Relaxed structures: ScNi2Si

One point defect at a time was put into ScNi2Si: Sc vacancy; Si-on-Ni antisite; Si interstitial. The perfect cell has 32 atoms. Its lattice was held, and the atoms relaxed.

A neutral Sc vacancy in ScNi2Si (P63/mmc), 32-atom cell, relaxed in r2SCAN:
{"group": "P-6m2", "cell": {"a": 7.809, "c": 8.245}, "sites": [["Ni", "2g", 0, 0, 0.274], ["Ni", "2i", "2/3", "1/3", 0.1686], ["Ni", "6n", 0.1678, 0.3357, 0.1777], ["Ni", "6n", 0.5003, 0.0007, 0.3282], ["Sc", "1f", "2/3", "1/3", 0.5], ["Sc", "3j", 0.0057, 0.5029, 0], ["Sc", "3k", 0.1581, 0.3163, 0.5], ["Si", "2h", "1/3", "2/3", 0.2506], ["Si", "6n", 0.3392, 0.1696, 0.2456]]}

A neutral Sc vacancy in ScNi2Si (P63/mmc), 32-atom cell, relaxed in PBEsol:
{"group": "P-6m2", "cell": {"a": 7.803, "c": 8.128}, "sites": [["Ni", "2g", 0, 0, 0.2693], ["Ni", "2i", "2/3", "1/3", 0.1667], ["Ni", "6n", 0.1681, 0.3363, 0.175], ["Ni", "6n", 0.5002, 0.0003, 0.3305], ["Sc", "1f", "2/3", "1/3", 0.5], ["Sc", "3j", 0.0073, 0.5036, 0], ["Sc", "3k", 0.1555, 0.311, 0.5], ["Si", "2h", "1/3", "2/3", 0.254], ["Si", "6n", 0.3398, 0.1699, 0.2442]]}

A neutral Si-on-Ni antisite in ScNi2Si (P63/mmc), 32-atom cell, relaxed in r2SCAN:
{"group": "P3m1", "cell": {"a": 7.809, "c": 8.245}, "sites": [["Ni", "1a", 0, 0, 0.9033], ["Ni", "1c", "2/3", "1/3", 0.0795], ["Ni", "1c", "2/3", "1/3", 0.4137], ["Ni", "3d", 0.1604, 0.3208, 0.4346], ["Ni", "3d", 0.1653, 0.3306, 0.0744], ["Ni", "3d", 0.5005, 0.0011, 0.5761], ["Ni", "3d", 0.5005, 0.0011, 0.9275], ["Sc", "1a", 0, 0, 0.2378], ["Sc", "1c", "2/3", "1/3", 0.7515], ["Sc", "3d", 0.004, 0.502, 0.2497], ["Sc", "3d", 0.1762, 0.3524, 0.7574], ["Si", "1a", 0, 0, 0.5857], ["Si", "1b", "1/3", "2/3", 0.0063], ["Si", "1b", "1/3", "2/3", 0.5017], ["Si", "3d", 0.3345, 0.1672, 0.9985], ["Si", "3d", 0.3473, 0.1736, 0.4886]]}

A neutral Si-on-Ni antisite in ScNi2Si (P63/mmc), 32-atom cell, relaxed in PBEsol:
{"group": "P3m1", "cell": {"a": 7.803, "c": 8.128}, "sites": [["Ni", "1a", 0, 0, 0.9016], ["Ni", "1c", "2/3", "1/3", 0.0808], ["Ni", "1c", "2/3", "1/3", 0.4124], ["Ni", "3d", 0.1607, 0.3214, 0.4322], ["Ni", "3d", 0.1652, 0.3305, 0.0766], ["Ni", "3d", 0.5005, 0.001, 0.5777], ["Ni", "3d", 0.5005, 0.0011, 0.9259], ["Sc", "1a", 0, 0, 0.2391], ["Sc", "1c", "2/3", "1/3", 0.7509], ["Sc", "3d", 0.0041, 0.5021, 0.2498], ["Sc", "3d", 0.1763, 0.3527, 0.7569], ["Si", "1a", 0, 0, 0.5892], ["Si", "1b", "1/3", "2/3", 0.0072], ["Si", "1b", "1/3", "2/3", 0.5001], ["Si", "3d", 0.3342, 0.1671, 0.9988], ["Si", "3d", 0.3471, 0.1736, 0.4884]]}

A neutral Si interstitial in ScNi2Si (P63/mmc), 32-atom cell, relaxed in r2SCAN:
{"group": "P-6m2", "cell": {"a": 7.809, "c": 8.245}, "sites": [["Ni", "2h", "1/3", "2/3", 0.1987], ["Ni", "2i", "2/3", "1/3", 0.3076], ["Ni", "6n", 0.1666, 0.3331, 0.3321], ["Ni", "6n", 0.3109, 0.1555, 0.1619], ["Sc", "1d", "1/3", "2/3", 0.5], ["Sc", "1e", "2/3", "1/3", 0], ["Sc", "3j", 0.1911, 0.3823, 0], ["Sc", "3k", 0.3502, 0.1751, 0.5], ["Si", "1a", 0, 0, 0], ["Si", "2g", 0, 0, 0.3043], ["Si", "6n", 0.5011, 0.0023, 0.2527]]}

A neutral Si interstitial in ScNi2Si (P63/mmc), 32-atom cell, relaxed in PBEsol:
{"group": "P-6m2", "cell": {"a": 7.803, "c": 8.128}, "sites": [["Ni", "2h", "1/3", "2/3", 0.1962], ["Ni", "2i", "2/3", "1/3", 0.3106], ["Ni", "6n", 0.1668, 0.3336, 0.3334], ["Ni", "6n", 0.3109, 0.1554, 0.1622], ["Sc", "1d", "1/3", "2/3", 0.5], ["Sc", "1e", "2/3", "1/3", 0], ["Sc", "3j", 0.1905, 0.381, 0], ["Sc", "3k", 0.3514, 0.1757, 0.5], ["Si", "1a", 0, 0, 0], ["Si", "2g", 0, 0, 0.3096], ["Si", "6n", 0.5013, 0.0025, 0.2528]]}
